Relaxed structures: ZrTaSi2

In ZrTaSi2, one Zr atom in 7 was replaced by Ti, Mo or Hf. All runs used one cell of 28 atoms, in which the atoms and the lattice relaxed.

ZrTaSi2 (R-3m), relaxed in r2SCAN (VASP):
{"group": "R-3m", "cell": {"a": 3.719, "c": 18.227}, "sites": [["Si", "6c", 0, 0, 0.2548], ["Ta", "3a", 0, 0, 0], ["Zr", "3b", 0, 0, 0.5]]}

Ti substituting for Zr in ZrTaSi2 (R-3m), 1 in 7, relaxed in r2SCAN (VASP):
{"group": "R-3", "cell": {"a": 9.792, "c": 18.187}, "sites": [["Si", "6c", 0, 0, 0.2553], ["Si", "18f", 0.0431, 0.2277, 0.4134], ["Si", "18f", 0.0489, 0.238, 0.9209], ["Ta", "3a", 0, 0, 0], ["Ta", "18f", 0.0443, 0.2403, 0.6679], ["Ti", "3b", 0, 0, 0.5], ["Zr", "18f", 0.0496, 0.2398, 0.1674]]}

Ti substituting for Zr in ZrTaSi2 (R-3m), 1 in 7, relaxed in PBE (Quantum ESPRESSO):
{"group": "R-3", "cell": {"a": 9.803, "c": 18.199}, "sites": [["Si", "6c", 0, 0, 0.2551], ["Si", "18f", 0.0426, 0.227, 0.4137], ["Si", "18f", 0.0491, 0.2379, 0.9206], ["Ta", "3a", 0, 0, 0], ["Ta", "18f", 0.0438, 0.2407, 0.6681], ["Ti", "3b", 0, 0, 0.5], ["Zr", "18f", 0.0497, 0.2398, 0.1675]]}

Mo substituting for Zr in ZrTaSi2 (R-3m), 1 in 7, relaxed in r2SCAN (VASP):
{"group": "R3", "cell": {"a": 9.79, "c": 18.009}, "sites": [["Mo", "3a", 0, 0, 0.1938], ["Si", "3a", 0, 0, 0.4386], ["Si", "3a", 0, 0, 0.9797], ["Si", "9b", 0.0312, 0.8098, 0.1267], ["Si", "9b", 0.06, 0.8271, 0.6342], ["Si", "9b", 0.15, 0.4358, 0.4704], ["Si", "9b", 0.1795, 0.0339, 0.3085], ["Ta", "3a", 0, 0, 0.7186], ["Ta", "9b", 0.0539, 0.7772, 0.389], ["Ta", "9b", 0.1147, 0.4116, 0.7162], ["Zr", "9b", 0.053, 0.8082, 0.8916], ["Zr", "9b", 0.1472, 0.4201, 0.212]]}

Mo substituting for Zr in ZrTaSi2 (R-3m), 1 in 7, relaxed in PBE (Quantum ESPRESSO):
{"group": "R3", "cell": {"a": 9.83, "c": 17.906}, "sites": [["Mo", "3a", 0, 0, 0.0958], ["Si", "3a", 0, 0, 0.3037], ["Si", "3a", 0, 0, 0.8513], ["Si", "9b", 0.033, 0.178, 0.9806], ["Si", "9b", 0.0491, 0.229, 0.4827], ["Si", "9b", 0.1426, 0.6948, 0.8309], ["Si", "9b", 0.163, 0.7277, 0.3227], ["Ta", "3a", 0, 0, 0.5698], ["Ta", "9b", 0.035, 0.2633, 0.2397], ["Ta", "9b", 0.1099, 0.7228, 0.5669], ["Zr", "9b", 0.0628, 0.2484, 0.7447], ["Zr", "9b", 0.1429, 0.7213, 0.0619]]}

Hf substituting for Zr in ZrTaSi2 (R-3m), 1 in 7, relaxed in r2SCAN (VASP):
{"group": "R-3", "cell": {"a": 9.83, "c": 18.224}, "sites": [["Hf", "3b", 0, 0, 0.5], ["Si", "6c", 0, 0, 0.2547], ["Si", "18f", 0.0467, 0.2361, 0.4122], ["Si", "18f", 0.0479, 0.2381, 0.9214], ["Ta", "3a", 0, 0, 0], ["Ta", "18f", 0.0468, 0.2384, 0.667], ["Zr", "18f", 0.0481, 0.2386, 0.1668]]}

Hf substituting for Zr in ZrTaSi2 (R-3m), 1 in 7, relaxed in PBE (Quantum ESPRESSO):
{"group": "R-3", "cell": {"a": 9.851, "c": 18.205}, "sites": [["Hf", "3a", 0, 0, 0], ["Si", "6c", 0, 0, 0.2456], ["Si", "18f", 0.0471, 0.8102, 0.9123], ["Si", "18f", 0.0478, 0.8096, 0.4212], ["Ta", "3b", 0, 0, 0.5], ["Ta", "18f", 0.047, 0.809, 0.1669], ["Zr", "18f", 0.0479, 0.8095, 0.6667]]}
